Relaxed structures: Ta2S5

In Ta2S5, a fraction x of the S atoms was replaced by Se. Every composition used one cell of 7 atoms with 5 of these sites, and the atoms and the lattice relaxed.

Ta2Se5 (C2/m), relaxed in PBE+D3(BJ) (VASP) (doubtful):
{"group": "C2/m", "cell": {"a": 15.46, "b": 3.482, "c": 5.932, "beta": 109.57}, "sites": [["Se", "2c", 0, 0, 0.5], ["Se", "4i", 0.0866, 0.5, 0.066], ["Se", "4i", 0.2142, 0.5, 0.7456], ["Ta", "4i", 0.147, 0, 0.4106]]}
